Relaxed structures: MoNbTi2O8

Hydrostatic pressure was applied to MoNbTi2O8. The atoms and the lattice relaxed at each pressure.

MoNbTi2O8 (C2/m), spin-polarized, relaxed in r2SCAN+rVV10 (VASP) (doubtful):
{"group": "C2/m", "cell": {"a": 9.339, "b": 6.026, "c": 4.713, "beta": 90.56}, "sites": [["Mo", "2a", 0, 0, 0], ["Nb", "2b", 0, 0.5, 0], ["O", "4i", 0.1519, 0, 0.3181], ["O", "4i", 0.1531, 0.5, 0.3038], ["O", "8j", 0.103, 0.2604, 0.7998], ["Ti", "4f", 0.25, 0.25, 0.5]]}

MoNbTi2O8 (C2/m), spin-polarized, relaxed in optB88-vdW (SIESTA):
{"group": "C2/m", "cell": {"a": 9.479, "b": 5.96, "c": 4.753, "beta": 91.19}, "sites": [["Mo", "2a", 0, 0, 0], ["Nb", "2b", 0, 0.5, 0], ["O", "4i", 0.151, 0, 0.306], ["O", "4i", 0.1526, 0.5, 0.3041], ["O", "8j", 0.1035, 0.2536, 0.7945], ["Ti", "4f", 0.25, 0.25, 0.5]]}

MoNbTi2O8 (C2/m), at 2 GPa, spin-polarized, relaxed in PBEsol (Quantum ESPRESSO):
{"group": "C2/m", "cell": {"a": 9.417, "b": 5.826, "c": 4.71, "beta": 91.41}, "sites": [["Mo", "2a", 0, 0, 0], ["Nb", "2b", 0, 0.5, 0], ["O", "4i", 0.1502, 0, 0.301], ["O", "4i", 0.1517, 0.5, 0.3029], ["O", "8j", 0.1039, 0.2506, 0.792], ["Ti", "4f", 0.25, 0.25, 0.5]]}

MoNbTi2O8 (C2/m), at 2 GPa, spin-polarized, relaxed in optB88-vdW (SIESTA):
{"group": "C2/m", "cell": {"a": 9.457, "b": 5.939, "c": 4.739, "beta": 91.23}, "sites": [["Mo", "2a", 0, 0, 0], ["Nb", "2b", 0, 0.5, 0], ["O", "4i", 0.151, 0, 0.3051], ["O", "4i", 0.1526, 0.5, 0.3036], ["O", "8j", 0.1036, 0.2532, 0.7934], ["Ti", "4f", 0.25, 0.25, 0.5]]}

MoNbTi2O8 (C2/m), at 4 GPa, spin-polarized, relaxed in PBEsol (Quantum ESPRESSO):
{"group": "C2/m", "cell": {"a": 9.397, "b": 5.803, "c": 4.698, "beta": 91.44}, "sites": [["Mo", "2a", 0, 0, 0], ["Nb", "2b", 0, 0.5, 0], ["O", "4i", 0.1502, 0, 0.3003], ["O", "4i", 0.1516, 0.5, 0.3027], ["O", "8j", 0.1041, 0.2501, 0.7911], ["Ti", "4f", 0.25, 0.25, 0.5]]}

MoNbTi2O8 (C2/m), at 4 GPa, spin-polarized, relaxed in optB88-vdW (SIESTA):
{"group": "C2/m", "cell": {"a": 9.434, "b": 5.92, "c": 4.726, "beta": 91.24}, "sites": [["Mo", "2a", 0, 0, 0], ["Nb", "2b", 0, 0.5, 0], ["O", "4i", 0.151, 0, 0.3045], ["O", "4i", 0.1525, 0.5, 0.3033], ["O", "8j", 0.1038, 0.2528, 0.7927], ["Ti", "4f", 0.25, 0.25, 0.5]]}

MoNbTi2O8 (C2/m), at 8 GPa, spin-polarized, relaxed in PBEsol (Quantum ESPRESSO):
{"group": "C2/m", "cell": {"a": 9.368, "b": 5.767, "c": 4.67, "beta": 91.46}, "sites": [["Mo", "2a", 0, 0, 0], ["Nb", "2b", 0, 0.5, 0], ["O", "4i", 0.1508, 0, 0.2982], ["O", "4i", 0.1521, 0.5, 0.3013], ["O", "8j", 0.1038, 0.2493, 0.7887], ["Ti", "4f", 0.25, 0.25, 0.5]]}

MoNbTi2O8 (C2/m), at 8 GPa, spin-polarized, relaxed in r2SCAN+rVV10 (VASP) (doubtful):
{"group": "C2/m", "cell": {"a": 9.159, "b": 5.972, "c": 4.691, "beta": 90.59}, "sites": [["Mo", "2a", 0, 0, 0], ["Nb", "2b", 0, 0.5, 0], ["O", "4i", 0.1478, 0, 0.324], ["O", "4i", 0.149, 0.5, 0.3108], ["O", "8j", 0.1075, 0.2591, 0.8061], ["Ti", "4f", 0.25, 0.25, 0.5]]}

MoNbTi2O8 (C2/m), at 8 GPa, spin-polarized, relaxed in optB88-vdW (SIESTA):
{"group": "C2/m", "cell": {"a": 9.438, "b": 5.881, "c": 4.678, "beta": 91.27}, "sites": [["Mo", "2a", 0, 0, 0], ["Nb", "2b", 0, 0.5, 0], ["O", "4i", 0.1534, 0, 0.2984], ["O", "4i", 0.1549, 0.5, 0.2977], ["O", "8j", 0.1015, 0.2521, 0.7858], ["Ti", "4f", 0.25, 0.25, 0.5]]}
